Relaxed structures: InGaSe2

In InGaSe2, every Se atom was replaced by S or Te. Each began in the structure of InGaSe2, and the atoms and the lattice relaxed within its symmetry.

InGaSe2 (I222), unstable to distortion according to a learned potential, relaxed in PBE (SIESTA):
{"group": "I222", "cell": {"a": 6.665, "b": 8.005, "c": 8.065}, "sites": [["Ga", "2a", 0, 0, 0], ["Ga", "2d", 0, 0.5, 0], ["In", "2b", 0, 0.5, 0.5], ["In", "2c", 0, 0, 0.5], ["Se", "8k", 0.2304, 0.326, 0.829]]}

InGaS2 (I222), unstable to distortion according to a learned potential, relaxed in PBE (SIESTA):
{"group": "I222", "cell": {"a": 6.431, "b": 7.71, "c": 7.772}, "sites": [["Ga", "2a", 0, 0, 0], ["Ga", "2d", 0, 0.5, 0], ["In", "2b", 0, 0.5, 0.5], ["In", "2c", 0, 0, 0.5], ["S", "8k", 0.2281, 0.3311, 0.8345]]}

InGaTe2 (I222), unstable to distortion according to a learned potential, relaxed in PBE (SIESTA):
{"group": "I222", "cell": {"a": 7.039, "b": 8.392, "c": 8.465}, "sites": [["Ga", "2a", 0, 0, 0], ["Ga", "2d", 0, 0.5, 0], ["In", "2b", 0, 0.5, 0.5], ["In", "2c", 0, 0, 0.5], ["Te", "8k", 0.2326, 0.3168, 0.8203]]}

InGaS2 (I222), held on the lattice of InGaSe2, relaxed in PBEsol (VASP):
{"group": "I222", "cell": {"a": 6.478, "b": 7.738, "c": 7.798}, "sites": [["Ga", "2a", 0, 0, 0], ["Ga", "2d", 0, 0.5, 0], ["In", "2b", 0, 0.5, 0.5], ["In", "2c", 0, 0, 0.5], ["S", "8k", 0.2283, 0.3356, 0.8392]]}

InGaS2 (I222), held on the lattice of InGaSe2, relaxed in PBE (SIESTA):
{"group": "I222", "cell": {"a": 6.665, "b": 8.005, "c": 8.066}, "sites": [["Ga", "2a", 0, 0, 0], ["Ga", "2d", 0, 0.5, 0], ["In", "2b", 0, 0.5, 0.5], ["In", "2c", 0, 0, 0.5], ["S", "8k", 0.2284, 0.3388, 0.8428]]}
